Relaxed structures: ScAlN2

In ScAlN2, one N atom in 18 (next to 1 Al and 3 Sc) was replaced by C or O. All runs used one cell of 36 atoms, in which the atoms and the lattice relaxed.

C substituting for N (next to 1 Al and 3 Sc) in ScAlN2 (P3m1), 1 in 18, spin-polarized, relaxed in PBEsol:
{"group": "R3m", "cell": {"a": 9.979, "c": 15.439}, "sites": [["Al", "3a", 0, 0, 0.167], ["Al", "3a", 0, 0, 0.5004], ["Al", "3a", 0, 0, 0.8382], ["Al", "18c", 0.0012, 0.3342, 0.4997], ["C", "3a", 0, 0, 0.7116], ["N", "3a", 0, 0, 0.0448], ["N", "3a", 0, 0, 0.3775], ["N", "9b", 0.2213, 0.4427, 0.5343], ["N", "9b", 0.2215, 0.443, 0.1955], ["N", "9b", 0.2219, 0.4439, 0.8646], ["N", "18c", 0.0001, 0.3345, 0.0445], ["Sc", "9b", 0.2201, 0.4402, 0.3334], ["Sc", "9b", 0.2217, 0.4434, 0.6727], ["Sc", "9b", 0.2221, 0.4443, 0.0046]]}

O substituting for N (next to 1 Al and 3 Sc) in ScAlN2 (P3m1), 1 in 18, spin-polarized, relaxed in PBEsol:
{"group": "R3m", "cell": {"a": 9.968, "c": 15.338}, "sites": [["Al", "3a", 0, 0, 0.1651], ["Al", "3a", 0, 0, 0.498], ["Al", "3a", 0, 0, 0.8407], ["Al", "18c", 0.0001, 0.3327, 0.5001], ["N", "3a", 0, 0, 0.0419], ["N", "3a", 0, 0, 0.3761], ["N", "9b", 0.2208, 0.1104, 0.5319], ["N", "9b", 0.221, 0.1105, 0.8638], ["N", "9b", 0.2222, 0.1111, 0.1958], ["N", "18c", 0.0001, 0.3356, 0.044], ["O", "3a", 0, 0, 0.7186], ["Sc", "9b", 0.2214, 0.4429, 0.6719], ["Sc", "9b", 0.2215, 0.1107, 0.6719], ["Sc", "9b", 0.2222, 0.1111, 0.3362]]}
